BaPb2Ti3O9 (Cmmm)

This crystal was derived from BaSr2Ti3O9 (Cmmm; itself made from SrTiO3 by substitution) by replacing Sr by Pb.

Method
We optimised the atoms and lattice with plane-wave PBEsol in VASP, keeping the symmetry. For comparison we relaxed it with the machine-learned potential SevenNet-0.

Computing times, on virtual CPUs of a shared server
Method | k-points | One run
PBEsol (VASP) | 5×5×7 | 2.9 min on 8 CPUs
SevenNet-0 | n/a | under 1 s on 1 CPU
One run is the wall time to compute the 15-atom cell from scratch, at fixed geometry with those k-points, plus any analysis of its bands, orbitals and charges, which differs between methods.

A machine-learned potential finds that this structure, once disturbed, distorts and gains at least 29 meV per atom. Spin-orbit coupling is left out of the properties listed below, though the crystal holds Pb. In PBEsol, the valence edge lies off the points of symmetry and was only roughly located, which at times puts the hole mass 10% or more off.

Structure
The crystal is orthorhombic (Cmmm). Its primitive cell in fractional coordinates:
a, b, c = 8.811, 8.811, 3.944 Å; α, β, γ = 90°, 90°, 143.1°
O 0.6644 0.8328 0.5
O 0.5 0 0.5
O 0.8315 0.1685 0
O 0 0.5 0.5
O 0.8328 0.6644 0.5
O 0.1685 0.8315 0
O 0.3356 0.1672 0.5
O 0.1672 0.3356 0.5
O 0.5 0.5 0
Ti 0.8319 0.1681 0.5
Ti 0.1681 0.8319 0.5
Ti 0.5 0.5 0.5
Pb 0.3333 0.6667 0
Pb 0.6667 0.3333 0
Ba 0 0 0

Ti has 6 O at 1.95 to 1.98 Å.

Stability
At 0 K, local-orbital PBE in the program CP2K finds it unstable, with imaginary vibration at the zone centre (down to 218i cm⁻¹).

Properties
Property | Method and value
Band gap (eV) | PBEsol gives 1.63
Formation energy (eV/atom) | PBEsol gives −2.672, SevenNet-0 gives −2.593
Volume per atom (Å³) | PBEsol gives 12.26, SevenNet-0 gives 12.72
Harmonic-mean hole mass (m_e) | PBEsol gives 0.62
Highest TO phonon at Γ (cm⁻¹) | SevenNet-0 gives 716

In PBEsol the gap is indirect; the valence edge is mainly O p and Pb s; the conduction edge is mainly Ti d.